Relaxed structures: GaAl2SbAs2

Films of GaAl2SbAs2 with (11-20) faces were cut to different thicknesses. Each has the bulk's composition, and bare surfaces. Indices refer to the conventional cell of the ordered crystal (P3m1). The in-plane lattice was held at the bulk's, and all atoms relaxed.

The (11-20) surface of GaAl2SbAs2 (P3m1), 4.2 Å film, relaxed in PBE (VASP):
12
Lattice="10.2572 0 0 0 7.236 0 0 0 15.0877" pbc="T T F"
Sb 2.429 3.406 6.048
As 5.876 0.983 6.345
As 9.233 5.885 6.364
Al 3.631 1.355 7.297
Al 0.065 3.86 7.259
Ga 6.973 6.219 7.3
Al 0.065 0.242 7.829
Ga 6.973 2.601 7.787
Al 3.631 4.973 7.79
As 9.233 2.267 8.723
As 5.876 4.601 8.743
Sb 2.429 7.024 9.04

The (11-20) surface of GaAl2SbAs2 (P3m1), 6.3 Å film, relaxed in PBE (VASP):
18
Lattice="10.2572 0 0 0 7.236 0 0 0 17.1754" pbc="T T F"
Sb 2.571 3.69 6.083
As 6.08 1.214 6.338
As 9.331 6.016 6.357
Al 3.679 1.397 6.849
Al 0.034 3.821 6.966
Ga 6.951 6.216 6.965
Ga 6.711 2.223 8.588
As 9.261 2.234 8.588
Al 3.348 4.508 8.588
As 5.867 4.632 8.588
Sb 2.43 7.04 8.588
Al 9.967 7.011 8.588
Al 0.034 3.821 10.209
Ga 6.951 6.216 10.21
Al 3.679 1.397 10.326
As 6.08 1.214 10.837
As 9.331 6.016 10.818
Sb 2.571 3.69 11.092

The (11-20) surface of GaAl2SbAs2 (P3m1), 8.4 Å film, relaxed in PBE (VASP):
24
Lattice="10.2572 0 0 0 7.236 0 0 0 19.2631" pbc="T T F"
Sb 2.546 3.668 5.977
As 6.085 1.211 6.349
As 9.351 6.032 6.385
Al 3.703 1.468 6.929
Al 0.086 3.876 7.087
Ga 7.002 6.259 7.088
Al 3.432 4.628 8.346
Ga 6.75 2.303 8.504
Al 10.04 7.114 8.514
As 5.917 4.693 8.65
Sb 2.484 7.108 8.649
As 9.275 2.292 8.655
As 5.917 1.075 10.613
Sb 2.484 3.49 10.614
As 9.275 5.91 10.608
Al 10.04 3.496 10.749
Ga 6.75 5.921 10.759
Al 3.432 1.01 10.917
Al 0.086 0.258 12.176
Ga 7.002 2.641 12.175
Al 3.703 5.086 12.334
As 9.351 2.414 12.878
As 6.085 4.829 12.914
Sb 2.546 0.05 13.286
